Hf2Si2PCl (P4mm)

The starting structure is that of HfSiS (P4/nmm), with S replaced by equal parts of P and Cl in one ordered arrangement.

PBE: plane-wave DFT (our DFT code), gave the structure
PET-OMAD-S: machine-learned potential, relaxed for itself
revPBE: plane-wave DFT (VASP), relaxed for itself

Computing times, on virtual CPUs of a shared Intel Xeon (Granite Rapids) server
Method | k-points | One run
PBE (our DFT code) | 10×10×5 | 85 s on 1 CPU
revPBE (VASP) | 10×10×5 | not given
r2SCAN+SOC (our DFT code) | 10×10×5 | 13 min on 1 CPU
PET-OMAD-S | n/a | under 1 s on 1 CPU
One run is the wall time to compute the 6-atom cell from scratch, at fixed geometry with those k-points, plus any analysis of its bands, orbitals and charges, which differs between methods.

The formation energy's elemental references include orthorhombic P.

data_Hf2Si2PCl
_symmetry_space_group_name_H-M 'P4mm'
_symmetry_Int_Tables_number 99
_cell_length_a 3.573
_cell_length_b 3.573
_cell_length_c 8.088
_cell_angle_alpha 90
_cell_angle_beta 90
_cell_angle_gamma 90
loop_
_atom_site_label
_atom_site_fract_x
_atom_site_fract_y
_atom_site_fract_z
Si1 0 0.5 0.9979
P1 0 0 0.3799
Cl1 0.5 0.5 0.6215
Hf1 0 0 0.7378
Hf2 0.5 0.5 0.2651

Property | PBE | PET-OMAD-S | revPBE
Formation energy (eV/atom) | −0.808 | −0.930 | −0.743
Volume per atom (Å³) | 17.21 | 16.52 | 17.42
Bulk modulus (GPa) | 116 | 126 | n/a
Shear modulus (GPa) | 77 | 82 | n/a
Highest TO phonon at Γ (cm⁻¹) | 322 | 362 | n/a

It has no band gap in PBE.

At 0 K, PBE finds no imaginary vibration at the zone centre.